Crystal record: HfNiSi2 (Pmn21)

The starting structure is that of NiSi (Pnma), with half of the Ni replaced by Hf in one ordered arrangement.

VASP relaxed the cell in PBE, with PBE PAW potentials (Si, Ni, Hf_pv), a 450 eV cutoff, Gaussian smearing of 0.1 eV. A copy was also relaxed with the machine-learned potential SevenNet-l3i5.

Computing times, on virtual CPUs of a shared server
Method | k-points | One run
PBE (VASP) | 9×6×7 | 6.7 min on 1 CPU
SevenNet-l3i5 | n/a | under 1 s on 1 CPU
One run is the wall time to compute the 8-atom cell from scratch, at fixed geometry with those k-points, plus any analysis of its bands, orbitals and charges, which differs between methods.

The density of states is a broadened average over interpolated bands, and can be 20% or more from the value at the Fermi level itself. The properties listed below are for a state with no moment on Ni.

Property | PBE | SevenNet-l3i5
Formation energy (eV/atom) | −0.568 | −0.580
Volume per atom (Å³) | 14.22 | 14.39
Bulk modulus (GPa) | n/a | 151
Density of states at E_F (states/eV per atom) | 0.28 | n/a

It has no band gap in PBE, and the states at the Fermi level are mainly Hf d and Ni d.

At 0 K, SevenNet-l3i5 finds no imaginary vibration in a supercell of 64 atoms.

Orthorhombic, Pmn21 (No. 31), with a = 3.864 Å, b = 5.697 Å, c = 5.169 Å
Si 2a (0, 0.860, 0.360), 2a (0, 0.254, 0.142)
Ni 2a (0, 0.898, 0.864)
Hf 2a (0, 0.411, 0.634)